Relaxed structures: SrIr2CuGa4

Films of SrIr2CuGa4 with (11-20) faces were cut to different thicknesses. Each has the bulk's composition, and bare surfaces. Indices refer to the conventional cell of the ordered crystal (R-3m). The in-plane lattice was held at the bulk's, and all atoms relaxed.

SrIr2CuGa4 (R-3m), relaxed in PBEsol:
{"group": "R-3m", "cell": {"a": 4.224, "c": 27.271}, "sites": [["Cu", "3b", 0, 0, 0.5], ["Ga", "6c", 0, 0, 0.132], ["Ga", "6c", 0, 0, 0.4064], ["Ir", "6c", 0, 0, 0.2261], ["Sr", "3a", 0, 0, 0]]}

The (11-20) surface of SrIr2CuGa4 (R-3m), 4.2 Å film, relaxed in r2SCAN:
16
Lattice="9.5464 0.0331 0 -1.9061 7.0889 0 0 0 15.1131" pbc="T T F"
Cu 4.773 0.017 6.213
Ga 1.901 0.184 6.232
Ga 5.74 6.938 6.232
Sr -0.953 3.544 6.323
Ga 4.685 2.586 6.486
Ga 2.955 4.536 6.486
Ir 2.227 2.292 7.355
Ir 5.413 4.83 7.355
Ir 6.366 1.285 7.758
Ir 1.274 5.837 7.758
Ga 3.908 0.991 8.627
Ga 3.732 6.131 8.627
Sr 0 0 8.79
Ga 6.693 3.394 8.881
Cu 3.82 3.561 8.9
Ga 0.948 3.728 8.881

The (11-20) surface of SrIr2CuGa4 (R-3m), 4.2 Å film, relaxed in PBEsol:
16
Lattice="9.412 0.0052 0 -1.8999 7.0658 0 0 0 15.1131" pbc="T T F"
Cu 4.706 0.003 6.223
Ga 1.83 0.176 6.217
Ga 5.682 6.895 6.217
Sr -0.95 3.533 6.333
Ga 4.619 2.551 6.474
Ga 2.893 4.52 6.474
Ir 2.166 2.283 7.349
Ir 5.346 4.788 7.349
Ir 6.296 1.255 7.764
Ir 1.216 5.816 7.764
Ga 3.843 0.987 8.639
Ga 3.669 6.084 8.639
Sr 0 0 8.78
Ga 6.632 3.362 8.896
Cu 3.756 3.536 8.89
Ga 0.88 3.709 8.896

The (11-20) surface of SrIr2CuGa4 (R-3m), 6.3 Å film, relaxed in r2SCAN:
24
Lattice="9.5464 0.0331 0 -1.9061 7.0889 0 0 0 17.2261" pbc="T T F"
Ga 7.231 0.338 6.43
Ga 0.409 6.784 6.43
Cu 4.773 0.017 6.495
Sr -0.953 3.544 6.505
Ga 5.305 2.52 6.609
Ga 2.336 4.602 6.609
Ir 2.854 2.108 6.672
Ir 4.786 5.014 6.672
Sr 0 0 8.613
Ga 3.457 0.762 8.613
Ir 6.895 1.724 8.613
Ga 1.407 2.915 8.613
Cu 3.82 3.561 8.613
Ga 6.234 4.207 8.613
Ir 0.746 5.398 8.613
Ga 4.183 6.36 8.613
Ir 2.854 2.108 10.554
Ga 5.305 2.52 10.617
Ga 2.336 4.602 10.617
Ir 4.786 5.014 10.554
Cu 4.773 0.017 10.731
Sr -0.953 3.544 10.721
Ga 7.231 0.338 10.796
Ga 0.409 6.784 10.796

The (11-20) surface of SrIr2CuGa4 (R-3m), 6.3 Å film, relaxed in PBEsol:
24
Lattice="9.412 0.0052 0 -1.8999 7.0658 0 0 0 17.2261" pbc="T T F"
Ga 7.16 0.319 6.44
Ga 0.352 6.752 6.44
Cu 4.706 0.003 6.464
Sr -0.95 3.533 6.524
Ga 5.222 2.494 6.601
Ga 2.29 4.577 6.601
Ir 2.774 2.088 6.672
Ir 4.738 4.983 6.672
Sr 0 0 8.613
Ga 3.524 0.798 8.613
Ir 6.743 1.674 8.613
Ga 1.337 2.875 8.613
Cu 3.756 3.536 8.613
Ga 6.175 4.196 8.613
Ir 0.77 5.397 8.613
Ga 3.988 6.273 8.613
Ir 2.774 2.088 10.554
Ga 5.222 2.494 10.625
Ga 2.29 4.577 10.625
Ir 4.738 4.983 10.554
Sr -0.95 3.533 10.702
Cu 4.706 0.003 10.762
Ga 7.16 0.319 10.786
Ga 0.352 6.752 10.786

The (11-20) surface of SrIr2CuGa4 (R-3m), 8.5 Å film, relaxed in r2SCAN:
32
Lattice="9.5464 0.0331 0 -1.9061 7.0889 0 0 0 19.3392" pbc="T T F"
Ga 7.183 0.51 6.426
Ga 5.111 2.603 6.405
Sr -0.953 3.544 6.358
Ga 2.53 4.519 6.405
Ga 0.457 6.612 6.426
Cu 4.773 0.017 6.571
Ir 2.721 1.972 6.631
Ir 4.919 5.151 6.631
Ga 1.36 2.917 8.529
Ga 6.281 4.205 8.529
Sr 0 0 8.582
Cu 3.82 3.561 8.596
Ga 3.629 0.958 8.669
Ir 6.163 1.641 8.681
Ir 1.477 5.481 8.681
Ga 4.011 6.164 8.669
Cu 4.773 0.017 10.743
Ir 2.43 1.937 10.659
Ga 4.964 2.619 10.67
Ga 2.676 4.503 10.67
Ir 5.21 5.186 10.659
Ga 7.234 0.66 10.81
Sr -0.953 3.544 10.758
Ga 0.407 6.462 10.81
Ir 5.872 1.606 12.709
Ir 1.768 5.516 12.709
Cu 3.82 3.561 12.768
Ga 3.483 0.975 12.934
Ga 1.41 3.068 12.913
Ga 6.23 4.054 12.913
Ga 4.158 6.147 12.934
Sr 0 0 12.981

The (11-20) surface of SrIr2CuGa4 (R-3m), 8.5 Å film, relaxed in PBEsol:
32
Lattice="9.412 0.0052 0 -1.8999 7.0658 0 0 0 19.3392" pbc="T T F"
Ga 7.111 0.495 6.416
Ga 5.05 2.579 6.402
Sr -0.95 3.533 6.382
Ga 2.462 4.492 6.402
Ga 0.401 6.576 6.416
Cu 4.706 0.003 6.586
Ir 2.66 1.953 6.641
Ir 4.852 5.118 6.641
Ga 1.301 2.889 8.539
Ga 6.211 4.182 8.539
Sr 0 0 8.588
Cu 3.756 3.536 8.591
Ga 3.565 0.938 8.675
Ir 6.091 1.622 8.676
Ir 1.421 5.449 8.676
Ga 3.948 6.133 8.675
Cu 4.706 0.003 10.748
Ir 2.371 1.916 10.663
Ga 4.898 2.6 10.664
Ga 2.615 4.471 10.664
Ir 5.141 5.155 10.663
Ga 7.161 0.649 10.801
Sr -0.95 3.533 10.751
Ga 0.351 6.422 10.801
Ir 5.802 1.585 12.698
Ir 1.71 5.486 12.698
Cu 3.756 3.536 12.754
Ga 3.412 0.959 12.937
Ga 1.351 3.043 12.923
Ga 6.161 4.028 12.923
Ga 4.1 6.112 12.937
Sr 0 0 12.957

The (11-20) surface of SrIr2CuGa4 (R-3m), 10.6 Å film, relaxed in r2SCAN:
40
Lattice="9.5464 0.0331 0 -1.9061 7.0889 0 0 0 21.4523" pbc="T T F"
Ga 7.192 0.417 6.396
Sr -0.953 3.544 6.448
Ga 0.448 6.705 6.396
Cu 4.773 0.017 6.518
Ga 5.158 2.592 6.457
Ga 2.483 4.53 6.457
Ir 2.764 2.025 6.685
Ir 4.876 5.097 6.685
Sr 0 0 8.488
Ir 6.401 1.618 8.616
Ga 1.383 2.928 8.594
Ga 6.257 4.194 8.594
Ir 1.239 5.504 8.616
Ga 3.749 0.981 8.656
Cu 3.82 3.561 8.725
Ga 3.891 6.141 8.656
Cu 4.773 0.017 10.726
Ga 7.284 0.576 10.726
Ir 2.649 1.987 10.726
Ga 5.215 2.569 10.726
Sr -0.953 3.544 10.726
Ga 2.425 4.553 10.726
Ir 4.991 5.135 10.726
Ga 0.356 6.546 10.726
Cu 3.82 3.561 12.727
Ga 3.749 0.981 12.796
Ir 6.401 1.618 12.837
Ir 1.239 5.504 12.837
Ga 3.891 6.141 12.796
Ga 1.383 2.928 12.858
Ga 6.257 4.194 12.858
Sr 0 0 12.964
Ir 2.764 2.025 14.768
Ir 4.876 5.097 14.768
Cu 4.773 0.017 14.935
Ga 5.158 2.592 14.995
Sr -0.953 3.544 15.004
Ga 2.483 4.53 14.995
Ga 7.192 0.417 15.056
Ga 0.448 6.705 15.056

The (11-20) surface of SrIr2CuGa4 (R-3m), 10.6 Å film, relaxed in PBEsol:
40
Lattice="9.412 0.0052 0 -1.8999 7.0658 0 0 0 21.4523" pbc="T T F"
Ga 7.119 0.404 6.393
Ga 0.393 6.667 6.393
Cu 4.706 0.003 6.527
Ga 5.096 2.568 6.457
Sr -0.95 3.533 6.483
Ga 2.416 4.503 6.457
Ir 2.703 2.007 6.695
Ir 4.809 5.064 6.695
Sr 0 0 8.495
Ir 6.328 1.601 8.618
Ga 1.326 2.895 8.607
Ga 6.186 4.176 8.607
Ir 1.184 5.47 8.618
Ga 3.689 0.96 8.659
Cu 3.756 3.536 8.722
Ga 3.823 6.111 8.659
Cu 4.706 0.003 10.726
Ga 7.219 0.555 10.726
Ir 2.601 1.972 10.726
Ga 5.152 2.545 10.726
Sr -0.95 3.533 10.726
Ga 2.36 4.526 10.726
Ir 4.911 5.099 10.726
Ga 0.293 6.516 10.726
Cu 3.756 3.536 12.73
Ga 3.689 0.96 12.793
Ir 6.328 1.601 12.834
Ga 1.326 2.895 12.845
Ga 6.186 4.176 12.845
Ir 1.184 5.47 12.834
Ga 3.823 6.111 12.793
Sr 0 0 12.957
Ir 2.703 2.007 14.757
Ir 4.809 5.064 14.757
Cu 4.706 0.003 14.926
Ga 5.096 2.568 14.995
Sr -0.95 3.533 14.97
Ga 2.416 4.503 14.995
Ga 7.119 0.404 15.06
Ga 0.393 6.667 15.06
